Relaxed structures: Sn2CSi

The amount of N in Sn2CSi was varied, by putting it in place of one C atom in cells of 36 and 16 atoms. In each cell the atoms and the lattice relaxed.

N substituting for C in Sn2CSi (P3m1), 11.1% N, relaxed in PBE (GPAW):
{"group": "R3m", "cell": {"a": 11.771, "c": 19.747}, "sites": [["C", "3a", 0, 0, 0.2983], ["C", "3a", 0, 0, 0.6326], ["C", "18c", 0.0018, 0.3334, 0.299], ["N", "3a", 0, 0, 0.9653], ["Si", "9b", 0.2216, 0.1108, 0.4672], ["Si", "9b", 0.2219, 0.111, 0.8016], ["Si", "9b", 0.222, 0.111, 0.1324], ["Sn", "3a", 0, 0, 0.0765], ["Sn", "3a", 0, 0, 0.4109], ["Sn", "3a", 0, 0, 0.7454], ["Sn", "9b", 0.2207, 0.4413, 0.6018], ["Sn", "9b", 0.2218, 0.1109, 0.2659], ["Sn", "9b", 0.2221, 0.4442, 0.2669], ["Sn", "18c", 0.0002, 0.3347, 0.0783]]}

N substituting for C in Sn2CSi (P3m1), 25% N, relaxed in PBE (GPAW):
16
Lattice="-3.9405 -0.0033 -6.5568 3.9405 -0.0033 -6.5568 -3.9405 -6.8209 -0.0034" pbc="T T T"
Si -3.961 -6.824 -12.679
Si -1.97 -3.417 -12.665
Sn -1.97 -3.384 -10.036
Sn -0.034 -0.016 -10.036
N -1.97 -5.673 -9.438
C -0.01 -2.28 -9.42
Sn -1.97 -5.686 -7.25
Sn -5.911 -5.695 -7.183
Sn -3.944 -2.276 -7.199
Sn 0.003 -2.276 -7.199
Si -3.92 -6.821 -6.122
Si -1.97 -3.423 -6.134
Sn -1.97 -3.419 -3.498
Sn 0.034 -0.013 -3.479
C 0.01 -2.276 -2.864
C -1.97 -5.694 -2.849
